Relaxed structures: W2Rh3Co3

One point defect at a time was put into W2Rh3Co3: W-on-Rh antisite; W vacancy (site 1 of 2); W vacancy (site 2 of 2). The perfect cell has 24 atoms. Its lattice was held, and the atoms relaxed.

W2Rh3Co3 (P-6m2), spin-polarized, relaxed in r2SCAN:
{"group": "P-6m2", "cell": {"a": 5.315, "c": 4.25}, "sites": [["Co", "3j", 0.0027, 0.5013, 0], ["Rh", "3k", 0.3383, 0.1692, 0.5], ["W", "1a", 0, 0, 0], ["W", "1d", "1/3", "2/3", 0.5]]}

A neutral W-on-Rh antisite in W2Rh3Co3 (P-6m2), 24-atom cell, spin-polarized, relaxed in r2SCAN:
24
Lattice="-5.3148 0 -4.2497 2.6574 4.6028 -4.2497 2.6574 -4.6028 -4.2497" pbc="T T T"
Co -1.342 -2.3 -8.487
Co -2.649 -0.005 -8.493
W 0.006 -0.003 -8.499
Co 2.676 -0.019 -8.506
Co -1.32 2.296 -8.506
W -2.641 4.589 -8.486
Rh -1.342 -3.809 -6.365
W 1.254 -3.793 -6.375
W -2.672 -1.526 -6.374
Rh -0.03 -1.536 -6.384
W 2.66 -1.543 -6.369
Rh -3.956 0.786 -6.371
Rh -1.348 0.794 -6.379
Rh 1.352 0.783 -6.389
Rh 3.953 0.771 -6.37
Rh -2.659 3.04 -6.36
Rh 2.656 3.033 -6.378
W 0.009 3.07 -6.38
Co -1.337 -2.291 -4.262
Co -2.635 -0.016 -4.25
W 0.021 -0.007 -4.263
Co 1.354 -2.312 -4.249
Co -1.303 2.295 -4.243
Co 1.321 2.306 -4.25

A neutral W vacancy (site 1 of 2) in W2Rh3Co3 (P-6m2), 24-atom cell, spin-polarized, relaxed in r2SCAN:
{"group": "R32", "cell": {"a": 9.206, "c": 12.749}, "sites": [["Co", "9e", 0, 0.5082, 0.5], ["Co", "18f", 0.002, 0.4967, 0.8353], ["Rh", "9d", 0, 0.8318, 0], ["Rh", "18f", 0.0008, 0.8329, 0.6642], ["W", "6c", 0, 0, 0.171], ["W", "9d", 0, 0.3323, 0]]}

A neutral W vacancy (site 2 of 2) in W2Rh3Co3 (P-6m2), 24-atom cell, spin-polarized, relaxed in r2SCAN:
{"group": "R32", "cell": {"a": 9.206, "c": 12.749}, "sites": [["Co", "9d", 0, 0.1654, 0], ["Co", "18f", 0.0012, 0.1596, 0.6639], ["Rh", "9e", 0, 0.4969, 0.5], ["Rh", "18f", 0.0003, 0.4969, 0.1664], ["W", "6c", 0, 0, 0.1651], ["W", "9d", 0, 0.665, 0]]}
